Relaxed structures: Mo3ReS8

Biaxial strain was applied to Mo3ReS8 in the (010) plane. Positive strain is tensile. Indices refer to the conventional cell of the ordered crystal (Imm2). On the hexagonal axes of the simpler crystal in which Mo and Re aren't told apart, (010) is of the type {0001}. The atoms and the rest of the lattice relaxed, so that the only stress is the imposed one.

Mo3ReS8 (Imm2), relaxed in rev-vdW-DF2 (VASP):
{"group": "Imm2", "cell": {"a": 3.153, "b": 24.614, "c": 5.49}, "sites": [["Mo", "2a", 0, 0, 0.3151], ["Mo", "4d", 0, 0.2501, 0.6661], ["Re", "2b", 0, 0.5, 0.3527], ["S", "4d", 0, 0.0616, 0.666], ["S", "4d", 0, 0.1861, 0.3334], ["S", "4d", 0, 0.3139, 0.3327], ["S", "4d", 0, 0.4337, 0.6678]]}

Mo3ReS8 (Imm2), -2% biaxial strain in the (010) plane, relaxed in r2SCAN+D3(BJ) (VASP):
{"group": "Imm2", "cell": {"a": 3.1, "b": 24.83, "c": 5.392}, "sites": [["Mo", "2a", 0, 0, 0.315], ["Mo", "4d", 0, 0.2501, 0.6662], ["Re", "2b", 0, 0.5, 0.3527], ["S", "4d", 0, 0.0614, 0.6659], ["S", "4d", 0, 0.1865, 0.3336], ["S", "4d", 0, 0.3135, 0.3328], ["S", "4d", 0, 0.4339, 0.6676]]}

Mo3ReS8 (Imm2), -2% biaxial strain in the (010) plane, relaxed in rev-vdW-DF2 (VASP):
{"group": "Imm2", "cell": {"a": 3.09, "b": 24.878, "c": 5.38}, "sites": [["Mo", "2a", 0, 0, 0.3158], ["Mo", "4d", 0, 0.2501, 0.6664], ["Re", "2b", 0, 0.5, 0.3516], ["S", "4d", 0, 0.0624, 0.6654], ["S", "4d", 0, 0.1859, 0.3339], ["S", "4d", 0, 0.3141, 0.333], ["S", "4d", 0, 0.4331, 0.6675]]}

Mo3ReS8 (Imm2), -1% biaxial strain in the (010) plane, relaxed in r2SCAN+D3(BJ) (VASP):
{"group": "Imm2", "cell": {"a": 3.132, "b": 24.699, "c": 5.447}, "sites": [["Mo", "2a", 0, 0, 0.3149], ["Mo", "4d", 0, 0.2501, 0.6662], ["Re", "2b", 0, 0.5, 0.3526], ["S", "4d", 0, 0.061, 0.6661], ["S", "4d", 0, 0.1866, 0.3335], ["S", "4d", 0, 0.3134, 0.3328], ["S", "4d", 0, 0.4343, 0.6676]]}

Mo3ReS8 (Imm2), -1% biaxial strain in the (010) plane, relaxed in rev-vdW-DF2 (VASP):
{"group": "Imm2", "cell": {"a": 3.121, "b": 24.747, "c": 5.435}, "sites": [["Mo", "2a", 0, 0, 0.3151], ["Mo", "4d", 0, 0.2501, 0.6663], ["Re", "2b", 0, 0.5, 0.3524], ["S", "4d", 0, 0.062, 0.6655], ["S", "4d", 0, 0.186, 0.3338], ["S", "4d", 0, 0.314, 0.333], ["S", "4d", 0, 0.4333, 0.6677]]}

Mo3ReS8 (Imm2), +1% biaxial strain in the (010) plane, relaxed in r2SCAN+D3(BJ) (VASP):
{"group": "Imm2", "cell": {"a": 3.195, "b": 24.442, "c": 5.557}, "sites": [["Mo", "2a", 0, 0, 0.3174], ["Mo", "4d", 0, 0.25, 0.6662], ["Re", "2b", 0, 0.5, 0.3495], ["S", "4d", 0, 0.0605, 0.6676], ["S", "4d", 0, 0.1868, 0.3333], ["S", "4d", 0, 0.3132, 0.3328], ["S", "4d", 0, 0.4356, 0.6667]]}

Mo3ReS8 (Imm2), +1% biaxial strain in the (010) plane, relaxed in rev-vdW-DF2 (VASP):
{"group": "Imm2", "cell": {"a": 3.184, "b": 24.477, "c": 5.544}, "sites": [["Mo", "2a", 0, 0, 0.6843], ["Mo", "4d", 0, 0.25, 0.3339], ["Re", "2b", 0, 0.5, 0.6483], ["S", "4d", 0, 0.0613, 0.3336], ["S", "4d", 0, 0.1862, 0.6666], ["S", "4d", 0, 0.3138, 0.6672], ["S", "4d", 0, 0.4342, 0.3324]]}

Mo3ReS8 (Imm2), +2% biaxial strain in the (010) plane, relaxed in r2SCAN+D3(BJ) (VASP):
{"group": "Imm2", "cell": {"a": 3.227, "b": 24.33, "c": 5.612}, "sites": [["Mo", "2a", 0, 0, 0.6805], ["Mo", "4d", 0, 0.25, 0.3335], ["Re", "2b", 0, 0.5, 0.6537], ["S", "4d", 0, 0.0603, 0.3316], ["S", "4d", 0, 0.187, 0.6664], ["S", "4d", 0, 0.313, 0.6669], ["S", "4d", 0, 0.4364, 0.3346]]}

Mo3ReS8 (Imm2), +2% biaxial strain in the (010) plane, relaxed in rev-vdW-DF2 (VASP):
{"group": "Imm2", "cell": {"a": 3.216, "b": 24.346, "c": 5.599}, "sites": [["Mo", "2a", 0, 0, 0.3171], ["Mo", "4d", 0, 0.25, 0.6661], ["Re", "2b", 0, 0.5, 0.35], ["S", "4d", 0, 0.0611, 0.6673], ["S", "4d", 0, 0.1863, 0.3333], ["S", "4d", 0, 0.3137, 0.3328], ["S", "4d", 0, 0.4348, 0.667]]}

Mo3ReS8 (Imm2), +2% biaxial strain in the (010) plane, other dimensions held, relaxed in r2SCAN+D3(BJ) (VASP):
{"group": "Imm2", "cell": {"a": 3.227, "b": 24.565, "c": 5.612}, "sites": [["Mo", "2a", 0, 0, 0.6805], ["Mo", "4d", 0, 0.25, 0.3337], ["Re", "2b", 0, 0.5, 0.6534], ["S", "4d", 0, 0.0598, 0.3315], ["S", "4d", 0, 0.1875, 0.6665], ["S", "4d", 0, 0.3124, 0.667], ["S", "4d", 0, 0.4369, 0.3344]]}

Mo3ReS8 (Imm2), +2% biaxial strain in the (010) plane, other dimensions held, relaxed in rev-vdW-DF2 (VASP):
{"group": "Imm2", "cell": {"a": 3.216, "b": 24.614, "c": 5.599}, "sites": [["Mo", "2a", 0, 0, 0.3169], ["Mo", "4d", 0, 0.25, 0.6662], ["Re", "2b", 0, 0.5, 0.3499], ["S", "4d", 0, 0.0604, 0.6671], ["S", "4d", 0, 0.1869, 0.3334], ["S", "4d", 0, 0.3131, 0.333], ["S", "4d", 0, 0.4355, 0.6668]]}
